Relaxed structures: Zr4Ag

Films of Zr4Ag with (110) faces were cut to different thicknesses. Each has the bulk's composition, and bare surfaces. Indices refer to the conventional cell of the ordered crystal (I4/m). On the tetragonal axes of the simpler crystal in which Zr and Ag aren't told apart, (110) is of the type {310}. The in-plane lattice was held at the bulk's, and all atoms relaxed.

Zr4Ag (I4/m), relaxed in r2SCAN (VASP):
{"group": "I4/m", "cell": {"a": 7.117, "c": 4.296}, "sites": [["Ag", "2a", 0, 0, 0], ["Zr", "8h", 0.1151, 0.6894, 0.5]]}

The (110) surface of Zr4Ag (I4/m), 5.0 Å film, relaxed in r2SCAN (VASP):
5
Lattice="4.2955 0 0 -2.1478 5.0331 0 0 0 17.1883" pbc="T T F"
Zr 2.148 4.063 6.941
Zr 0 1.984 7.638
Ag 2.148 0 8.594
Zr 2.148 3.049 9.551
Zr 0 0.97 10.248

The (110) surface of Zr4Ag (I4/m), 5.0 Å film, relaxed in PBEsol (GPAW):
5
Lattice="4.1193 0 0 -2.0596 5.0227 0 0 0 17.1883" pbc="T T F"
Zr 2.06 4.036 6.908
Zr 0 1.954 7.636
Ag 2.06 0 8.594
Zr 2.06 3.069 9.553
Zr 0 0.987 10.28

The (110) surface of Zr4Ag (I4/m), 10.0 Å film, relaxed in r2SCAN (VASP):
10
Lattice="4.2955 0 0 -2.1478 5.0331 0 0 0 22.209" pbc="T T F"
Zr 2.148 4.039 6.873
Zr 0 1.858 7.641
Ag 0 4.886 8.536
Zr 2.148 2.789 9.618
Zr 0 0.902 10.6
Zr 0 4.131 11.609
Zr 2.148 2.245 12.591
Ag 0 0.148 13.673
Zr 0 3.175 14.568
Zr 2.148 0.994 15.336

The (110) surface of Zr4Ag (I4/m), 10.0 Å film, relaxed in PBEsol (GPAW):
10
Lattice="4.1193 0 0 -2.0596 5.0227 0 0 0 22.209" pbc="T T F"
Zr 2.06 4.03 6.836
Zr 0 1.862 7.614
Ag 0 4.899 8.571
Zr 2.06 2.859 9.6
Zr 0 0.916 10.565
Zr 0 4.107 11.644
Zr 2.06 2.164 12.609
Ag 0 0.124 13.638
Zr 0 3.16 14.595
Zr 2.06 0.992 15.373

The (110) surface of Zr4Ag (I4/m), 15.1 Å film, relaxed in r2SCAN (VASP):
15
Lattice="4.2955 0 0 -2.1478 5.0331 0 0 0 27.2298" pbc="T T F"
Zr 2.148 4.037 6.868
Zr 0 1.856 7.653
Ag 0 4.878 8.532
Zr 2.148 2.776 9.615
Zr 0 0.892 10.633
Zr 0 4.057 11.572
Zr 2.148 2.139 12.614
Ag 0 0 13.615
Zr 0 2.894 14.616
Zr 2.148 0.976 15.658
Zr 2.148 4.141 16.597
Zr 0 2.257 17.615
Ag 2.148 0.156 18.698
Zr 2.148 3.177 19.576
Zr 0 0.996 20.362

The (110) surface of Zr4Ag (I4/m), 15.1 Å film, relaxed in PBEsol (GPAW):
15
Lattice="4.1193 0 0 -2.0596 5.0227 0 0 0 27.2298" pbc="T T F"
Zr 2.06 4.023 6.823
Zr 0 1.847 7.603
Ag 0 4.878 8.565
Zr 2.06 2.834 9.583
Zr 0 0.897 10.584
Zr 0 4.046 11.615
Zr 2.06 2.091 12.59
Ag 0 0 13.615
Zr 0 2.932 14.64
Zr 2.06 0.976 15.615
Zr 2.06 4.125 16.646
Zr 0 2.189 17.647
Ag 2.06 0.144 18.665
Zr 2.06 3.175 19.626
Zr 0 1 20.407
